Monoclinic Pt5S from first principles

This crystal was derived from Pd5Se (C2/m) by replacing Se by S, then replacing Pd by Pt.

Structure relaxed by PBEsol in our DFT code. Relaxed separately: the hybrid HSE06 (our DFT code) and r2SCAN (our DFT code).

Computing times, on virtual CPUs of a shared AMD EPYC server
Method | k-points | One run
PBEsol (our DFT code) | 10×10×8 | 70 s on 1 CPU
r2SCAN (our DFT code) | 10×10×8 | 55 s on 1 CPU
mBEEF (VASP) | 10×10×8 | not given
HISS (our DFT code) | 8×8×7 | 76 s on 6 CPUs
HSE06 (our DFT code) | 8×8×7 | 71 s on 6 CPUs
One run is the wall time to compute the 6-atom cell from scratch, at fixed geometry with those k-points, plus any analysis of its bands, orbitals and charges, which differs between methods.

The cell's proportions changed by 62% as it relaxed. A machine-learned potential finds that this structure, once disturbed, distorts and gains at least 42 meV per atom. The formation energy's elemental references include the S8 molecule. HSE06 tends to make a metal's bands too wide and its moments too large, so a GGA is often nearer to measurement. The density of states is a broadened average over interpolated bands, and can be 20% or more from the value at the Fermi level itself.

The crystal is monoclinic (C2/m). Its primitive cell in JSON:
{"lattice_angstrom": [[4.6235, -1.7118, -0.4088], [4.6232, 1.7126, -0.4087], [-3.3557, -0.0005, 6.0997]], "species": ["S", "Pt", "Pt", "Pt", "Pt", "Pt"], "fractional": [[0.0, 0.0, 0.5], [0.0, 0.0, 0.0], [0.289, 0.289, 0.6661], [0.711, 0.711, 0.3339], [0.3735, 0.3735, 0.1772], [0.6265, 0.6265, 0.8228]]}

At 0 K, PBEsol finds it unstable, with imaginary vibration at the zone centre (down to 137i cm⁻¹). In PBEsol it is unstable against its elements.

Property | PBEsol | HSE06 | r2SCAN
Formation energy (eV/atom) | 0.064 | 0.039 | 0.061
Volume per atom (Å³) | 15.31 | 15.44 | 15.68
Bulk modulus (GPa) | 233 | n/a | 213
Density of states at E_F (states/eV per atom) | 0.82 | 0.62 | 0.79
Shear modulus (GPa) | 59 | n/a | 54
Debye temperature from elasticity (K) | 245 | n/a | 234

It has no band gap in PBEsol, and the states at the Fermi level are mainly Pt d. It has none in HISS or HSE06 either. The machine-learned potential SevenNet-l3i5 has no result, as it relaxes the parent to another structure.